Computed properties of Tl2YBiS4 (P2/m)

Tl2YBiS4 was built from K2YBiS4 (P2/m) by replacing K by Tl.

We optimised the atoms and lattice with plane-wave r2SCAN in VASP, keeping the symmetry. For comparison we relaxed it with the hybrid HSE06 (VASP) and PBEsol (VASP).

Computing times, on virtual CPUs of a shared Intel Xeon server
Method | k-points | One run
r2SCAN (VASP) | 4×6×3 | 4.5 min on 1 CPU
PBEsol (VASP) | 4×6×3 | 2.3 min on 1 CPU
mBJ (VASP) | 4×6×3 | 4.8 min on 1 CPU
HSE06 (VASP) | 2×4×2 | 3.7 min on 16 CPUs
One run is the wall time to compute the 8-atom cell from scratch, at fixed geometry with those k-points, plus any analysis of its bands, orbitals and charges, which differs between methods. Semilocal runs correct the energies, forces and stresses of HSE06 (VASP) for a coarse k-mesh, and a single run's time leaves them out.

Spin-orbit coupling is left out of the properties listed below, though the crystal holds Bi and Tl. The formation energy's elemental references include the S8 molecule. The HSE06 k-mesh is coarse, which can put its gap about 0.05 eV off.

The crystal is monoclinic (P2/m). Its primitive cell in JSON:
{"lattice_angstrom": [[7.0757, 0.0, -0.0032], [0.0, 4.0641, 0.0], [-2.3342, 0.0, 7.4561]], "species": ["S", "S", "S", "S", "Tl", "Tl", "Y", "Bi"], "fractional": [[0.2268, 0.0, 0.7009], [0.7732, 0.0, 0.2991], [0.257, 0.5, 0.294], [0.743, 0.5, 0.706], [0.0, 0.0, 0.0], [0.5, 0.5, 0.0], [0.0, 0.5, 0.5], [0.5, 0.0, 0.5]]}

Band gap (eV): r2SCAN gives 1.11, HSE06 gives 1.41, PBEsol gives 0.58
Formation energy (eV/atom): r2SCAN gives −1.122, HSE06 gives −1.033, PBEsol gives −0.967
Volume per atom (Å³): r2SCAN gives 26.80, HSE06 gives 26.76, PBEsol gives 25.67
Bulk modulus (GPa): r2SCAN gives 48, PBEsol gives 50
Harmonic-mean electron mass (m_e): r2SCAN gives 0.251, PBEsol gives 0.226
Harmonic-mean hole mass (m_e): r2SCAN gives 0.45, PBEsol gives 0.39

In r2SCAN the gap is indirect; the valence edge is mainly S p and Tl s; the conduction edge is mainly Tl p and Bi p.

At 0 K, PBEsol finds no imaginary vibration at the zone centre.